Computed properties of In2Ga2AsBi3 (R3m)

In2Ga2AsBi3 was derived from In2Ga2AsSb3 (R3m; itself made from GaSb by substitution) by replacing Sb by Bi.

The geometry is from PBE (VASP, 450 eV cutoff) under symmetry constraints. Values from the machine-learned potential MACE-MPA-0+D3(BJ) follow a separate relaxation.

Computing times, on virtual CPUs of a shared server
Method | k-points | One run
PBE (VASP) | 7×7×7 | 2.9 min on 2 CPUs
LAK (VASP) | 7×7×7 | 6.8 min on 6 CPUs
MACE-MPA-0+D3(BJ) | n/a | under 1 s on 1 CPU
One run is the wall time to compute the 8-atom cell from scratch, at fixed geometry with those k-points, plus any analysis of its bands, orbitals and charges, which differs between methods.

Trigonal, R3m (No. 160, hexagonal axes), with a = 4.587 Å, c = 45.007 Å
Ga 3a (0, 0, 0.0011), 3a (0, 0, 3/4)
As 3a (0, 0, 0.1867)
In 3a (0, 0, 0.5026), 3a (0, 0, 0.2462)
Bi 3a (0, 0, 0.6878), 3a (0, 0, 0.4365), 3a (0, 0, 0.9392)

At 0 K, local-orbital PBE+D3(BJ) in the program CP2K finds no imaginary vibration at the zone centre.

Formation energy (eV/atom): PBE gives −0.030, MACE-MPA-0+D3(BJ) gives 0.028
Volume per atom (Å³): PBE gives 34.17, MACE-MPA-0+D3(BJ) gives 32.30
Bulk modulus (GPa): MACE-MPA-0+D3(BJ) gives 49
Shear modulus (GPa): MACE-MPA-0+D3(BJ) gives 15
Debye temperature from elasticity (K): MACE-MPA-0+D3(BJ) gives 154
Highest TO phonon at Γ (cm⁻¹): MACE-MPA-0+D3(BJ) gives 196

It has no band gap in PBE.